Cubic Tl2SeBr6 from first principles

This crystal was modelled from K2SeBr6 (Fm-3m) by replacing K by Tl.

Method
Structure relaxed by r2SCAN in the program VASP. Also run on that structure: the hybrid HSE06@PBE (GPAW). Relaxed separately: PBEsol (GPAW) and the machine-learned potential SevenNet-0.

Computing times, on virtual CPUs of a shared Intel Xeon server
Method | k-points | One run
r2SCAN (VASP) | 4×4×4 | not given
r2SCAN (GPAW) | 4×4×4 | 88 s on 8 CPUs
PBEsol (GPAW) | 4×4×4 | 52 s on 2 CPUs
SCAN (VASP) | 4×4×4 | not given
HSE06@PBE (GPAW) | 3×3×3 | 64 s on 4 CPUs
SevenNet-0 | n/a | under 1 s on 1 CPU
One run is the wall time to compute the 9-atom cell from scratch, at fixed geometry with those k-points, plus any analysis of its bands, orbitals and charges, which differs between methods.

A machine-learned potential finds that this structure, once disturbed, distorts and gains at least 8 meV per atom. Spin-orbit coupling is left out of the properties listed below, though the crystal holds Tl. The formation energy's elemental references include the Br2 molecule.

Properties
Property | r2SCAN | HSE06@PBE | PBEsol | SevenNet-0
Band gap (eV) | 1.86 | 2.40 | 1.42 | n/a
Formation energy (eV/atom) | −0.684 | n/a | −0.620 | −0.618
Volume per atom (Å³) | 31.55 | n/a | 29.66 | 32.86
Harmonic-mean electron mass (m_e) | 0.363 | n/a | 0.302 | n/a
Highest TO phonon at Γ (cm⁻¹) | n/a | n/a | 224 | 192

In r2SCAN the gap is indirect; the valence edge is mainly Br p; the conduction edge is mainly Se p and Br p.

Stability
At 0 K, PBEsol finds it unstable, with imaginary vibration at the zone centre (down to 29i cm⁻¹).

Structure
The crystal is cubic (Fm-3m). Its primitive cell in fractional coordinates:
a, b, c = 7.378, 7.378, 7.378 Å; α, β, γ = 60°, 60°, 60°
Tl 0.75 0.75 0.75
Tl 0.25 0.25 0.25
Se 0 0 0
Br 0.247 0.247 0.753
Br 0.247 0.753 0.753
Br 0.753 0.247 0.247
Br 0.247 0.753 0.247
Br 0.753 0.247 0.753
Br 0.753 0.753 0.247

Se has 6 Br at 2.58 Å.